Tetragonal Zr4AgCu from first principles

This crystal was built from Zr4PdCu (P4/mmm) by replacing Pd by Ag.

How was it computed?
Our DFT code relaxed the cell in r2SCAN, with our DFT code's soft PAW datasets, plane waves to 500 eV, Gaussian smearing of 0.1 eV. A copy was also relaxed with the hybrid HSE06 (our DFT code), PBEsol (our DFT code) and the machine-learned potential MACE-MPA-0.

Computing times, on virtual CPUs of a shared AMD EPYC server
Method | k-points | One run
r2SCAN (our DFT code) | 12×12×4 | 59 s on 1 CPU
r2SCAN (VASP) | 12×12×4 | not given
PBEsol (our DFT code) | 12×12×4 | 31 s on 1 CPU
OFR2 (VASP) | 12×12×4 | not given
LAK (VASP) | 12×12×4 | not given
M06-SX (VASP) | 10×10×4 | not given
HSE06 (our DFT code) | 10×10×3 | 35 s on 4 CPUs
MACE-MPA-0 | n/a | under 1 s on 1 CPU
One run is the wall time to compute the 6-atom cell from scratch, at fixed geometry with those k-points, plus any analysis of its bands, orbitals and charges, which differs between methods. M06-SX (VASP) takes its exact exchange from every second k-point along each axis.

HSE06 tends to make a metal's bands too wide and its moments too large, so a GGA is often nearer to measurement. The density of states is a broadened average over interpolated bands, and can be 20% or more from the value at the Fermi level itself.

Where are the atoms?
data_Zr4AgCu
_symmetry_space_group_name_H-M 'P4/mmm'
_symmetry_Int_Tables_number 123
_cell_length_a 3.242
_cell_length_b 3.242
_cell_length_c 11.588
_cell_angle_alpha 90
_cell_angle_beta 90
_cell_angle_gamma 90
loop_
_atom_site_label
_atom_site_fract_x
_atom_site_fract_y
_atom_site_fract_z
Cu1 0.5 0.5 0.5
Zr1 0 0 0.3535
Zr2 0.5 0.5 0.1702
Ag1 0 0 0

What is known of its stability?
At 0 K, r2SCAN finds no imaginary vibration at the zone centre.

What does the calculation predict?
Property | r2SCAN | HSE06 | PBEsol | MACE-MPA-0
Formation energy (eV/atom) | −0.124 | −0.121 | −0.133 | −0.126
Volume per atom (Å³) | 20.30 | 20.45 | 19.63 | 20.53
Bulk modulus (GPa) | n/a | 107 | 115 | 104
Density of states at E_F (states/eV per atom) | 0.59 | 0.48 | 0.68 | n/a
Shear modulus (GPa) | n/a | n/a | 44 | 38
Debye temperature from elasticity (K) | n/a | n/a | 297 | 281
Highest phonon at Γ (cm⁻¹) | 209 | 211 | 208 | 187

It has no band gap in r2SCAN, and the states at the Fermi level are mainly Zr d. It has none in M06-SX or HSE06 either.